Crystal record: CdMg2Bi2 (P-3m1)

CdMg2Bi2 was built from CaMg2Bi2 (P-3m1) by replacing Ca by Cd.

How was it computed?
Structure relaxed by PBEsol in the program VASP. Also run on that structure: r2SCAN (VASP). Relaxed separately: the machine-learned potential PET-MAD-S 1.6.

Computing times, on virtual CPUs of a shared server
Method | k-points | One run
PBEsol (VASP) | 9×9×5 | 81 s on 1 CPU
r2SCAN (VASP) | 9×9×5 | 3.9 min on 1 CPU
PET-MAD-S 1.6 | n/a | under 1 s on 1 CPU
One run is the wall time to compute the 5-atom cell from scratch, at fixed geometry with those k-points, plus any analysis of its bands, orbitals and charges, which differs between methods.

A machine-learned potential finds that this structure, once disturbed, distorts and gains at least 20 meV per atom. The density of states is a broadened average over interpolated bands, and can be 20% or more from the value at the Fermi level itself. PBEsol: This metal's shear constants change too much with the k-mesh or smearing to give.

Where are the atoms?
The crystal is trigonal (P-3m1). Its primitive cell in extended XYZ format, in Å:
5
Lattice="4.6802 0 0 -2.3401 4.0531 0 0 0 7.4277" pbc="T T T"
Mg 2.34 1.351 2.784
Mg 0 2.702 4.644
Cd 0 0 0
Bi 0 2.702 1.631
Bi 2.34 1.351 5.797

What is known of its stability?
At 0 K, PET-MAD-S 1.6 finds no imaginary vibration in a supercell of 40 atoms.

What does the calculation predict?
Property | PBEsol | PET-MAD-S 1.6 | r2SCAN
Formation energy (eV/atom) | −0.077 | −0.160 | n/a
Volume per atom (Å³) | 28.18 | 28.61 | n/a
Bulk modulus (GPa) | 41 | 42 | n/a
Density of states at E_F (states/eV per atom) | 0.29 | n/a | 0.19
Highest phonon at Γ (cm⁻¹) | 202 | 220 | n/a

It has no band gap in PBEsol, and the states at the Fermi level are mainly Bi p.